Relaxed structures: B

In pure B, every B atom was replaced by Al, Ga or In. Each began in the structure of B, and the atoms and the lattice relaxed within its symmetry.

B (R-3m), relaxed in BEEF-vdW (VASP):
{"group": "R-3m", "cell": {"a": 4.899, "c": 12.545}, "sites": [["B", "18h", 0.0605, 0.5303, 0.809], ["B", "18h", 0.0956, 0.5478, 0.0581]]}

B (R-3m), relaxed in HSE12s (our DFT code):
{"group": "R-3m", "cell": {"a": 4.871, "c": 12.477}, "sites": [["B", "18h", 0.0598, 0.5299, 0.8091], ["B", "18h", 0.0959, 0.548, 0.0582]]}

B (R-3m), relaxed in BLYP (SIESTA):
{"group": "R-3m", "cell": {"a": 4.999, "c": 12.781}, "sites": [["B", "18h", 0.0586, 0.5293, 0.8092], ["B", "18h", 0.0961, 0.548, 0.0577]]}

Al (R-3m), relaxed in BEEF-vdW (VASP):
{"group": "R-3m", "cell": {"a": 7.124, "c": 19.375}, "sites": [["Al", "18h", 0.0741, 0.537, 0.8083], ["Al", "18h", 0.0812, 0.5406, 0.0605]]}

Al (R-3m), relaxed in LDA (GPAW):
{"group": "R-3m", "cell": {"a": 7.016, "c": 19.155}, "sites": [["Al", "18h", 0.0748, 0.5374, 0.8082], ["Al", "18h", 0.0799, 0.54, 0.0607]]}

Al (R-3m), relaxed in HSE06 (our DFT code):
{"group": "R-3m", "cell": {"a": 7.09, "c": 19.342}, "sites": [["Al", "18h", 0.0732, 0.5366, 0.8085], ["Al", "18h", 0.081, 0.5405, 0.0604]]}

Ga (R-3m), relaxed in LDA (GPAW):
{"group": "R-3m", "cell": {"a": 6.939, "c": 18.249}, "sites": [["Ga", "18h", 0.0788, 0.5394, 0.8065], ["Ga", "18h", 0.0832, 0.5416, 0.0596]]}

Ga (R-3m), relaxed in HSE06 (our DFT code):
{"group": "R-3m", "cell": {"a": 7.047, "c": 18.592}, "sites": [["Ga", "18h", 0.0767, 0.5383, 0.8066], ["Ga", "18h", 0.0847, 0.5424, 0.0592]]}

In (R-3m), relaxed in BEEF-vdW (VASP):
{"group": "R-3m", "cell": {"a": 8.31, "c": 22.047}, "sites": [["In", "18h", 0.0807, 0.5403, 0.8054], ["In", "18h", 0.0812, 0.5406, 0.0604]]}

In (R-3m), relaxed in LDA (GPAW):
{"group": "R-3m", "cell": {"a": 7.82, "c": 20.631}, "sites": [["In", "18h", 0.0811, 0.5406, 0.0602], ["In", "18h", 0.0812, 0.5406, 0.8059]]}

In (R-3m), relaxed in HSE06 (our DFT code):
{"group": "R-3m", "cell": {"a": 8.025, "c": 21.316}, "sites": [["In", "18h", 0.0786, 0.5393, 0.8062], ["In", "18h", 0.0824, 0.5412, 0.0597]]}

In (R-3m), relaxed in HSE12s (our DFT code):
{"group": "R-3m", "cell": {"a": 8.029, "c": 21.308}, "sites": [["In", "18h", 0.0787, 0.5393, 0.8063], ["In", "18h", 0.0825, 0.5412, 0.0597]]}

In (R-3m), relaxed in BLYP (SIESTA):
{"group": "R-3m", "cell": {"a": 8.546, "c": 22.535}, "sites": [["In", "18h", 0.0808, 0.5404, 0.8053], ["In", "18h", 0.083, 0.5415, 0.0601]]}
